RbNa7Co2O6 (C2/m)

The starting structure is Materials Project mp-550300.

Method
VASP relaxed the atoms and the lattice in PBE+U, with PBE PAW potentials (O, Na_pv, Co, Rb_sv), a 520 eV cutoff, Gaussian smearing of 0.05 eV, U = 3.32 eV on Co d and 6×6×2 k-points along the computed cell's own vectors. r2SCAN was run once at that geometry, with no U, from the same starting spins. The spins are collinear and spin–orbit coupling is left out, so no moment has an orbital part. An atom's moment is the part within a sphere round it, so the atoms' moments needn't add up to the cell's. In a test, such moments on V to Ni lay typically 0.2 to 0.4 μB from measured ordered moments. In a test, a search of spin orders like the one below ended with antiparallel spins for three in four known antiferromagnets, and with parallel ones for seven in eight ferromagnets.

Computing times, on virtual CPUs of a shared Intel Xeon server
Method | k-points | Work | Runs | Total CPU time
PBE+U (VASP) | 6×6×2 | 1 cell of 16 atoms, relaxed | 8 | 3.4 h
r2SCAN (VASP) | 6×6×2 | 1 cell of 16 atoms, fixed geometry | 1 | 75 min
A total includes any relaxation, mostly from another method's geometry, and further runs for band edges, spin states, other properties or references, whose cells and meshes can differ.

The PBE+U formation energy is against the pure elements, each relaxed by the same method but with no U on Co. It includes the fitted corrections of Wang et al. (2021) that the Materials Project uses: −0.687 eV for each O and −1.638 eV for each Co. In a test on known compounds, such values lay typically 0.05 eV per atom from measured enthalpies, and over 0.18 in one case of ten. It doesn't show whether the crystal is stable against other compounds.

Structure
The crystal is monoclinic (C2/m). Its 16-atom cell in fractional coordinates:
a, b, c = 5.87, 5.87, 10.826 Å; α, β, γ = 91.44°, 91.44°, 44.24°
O 0.4178 0.4178 0.7709
O 0.3238 0.3238 0.1054
O 0.6762 0.6762 0.8946
O 0.3166 0.3166 0.3951
O 0.5822 0.5822 0.2291
O 0.6834 0.6834 0.6049
Na 0.1438 0.1438 0.2187
Na 0.2741 0.2741 0.6053
Na 0.7661 0.7661 0.0934
Na 0.7259 0.7259 0.3947
Na 0.8562 0.8562 0.7813
Na 0.2339 0.2339 0.9066
Na 0.5 0.5 0
Co 0.4148 0.4148 0.2604
Co 0.5852 0.5852 0.7396
Rb 0 0 0.5

Spin moments in μB, in the same order of atoms:
PBE+U: −0.11 0.10 −0.10 0.14 0.11 −0.14 0.00 0.00 0.00 0.00 0.00 0.00 0.00 2.56 −2.56 0.00
r2SCAN: −0.15 0.12 −0.12 0.18 0.15 −0.18 0.00 0.00 0.00 0.00 0.00 0.00 0.00 2.51 −2.51 0.00

Results
Net spin moment of the 16-atom cell: PBE+U gives 0.00 μB, r2SCAN gives 0.00 μB
Formation energy: PBE+U gives −1.485 eV/atom
Volume: PBE+U gives 16.26 Å³ per atom

In PBE+U the state given has antiparallel spins that cancel, and a gap at the computed k-points. Its spins started with sizes of 4 μB on Co. The crystal was first relaxed from a start with parallel spins, and one other pattern of signs was then tried at that geometry. That lay 2 meV per atom of Co below the first state, so it was relaxed in its turn and is the one given. The first had parallel spins, with a net moment of 6.00 μB for this cell. So small a difference leaves the true order open. The relaxation kept the symmetry of the atoms and their starting spins. Any distortions of under 0.02 Å were then averaged out.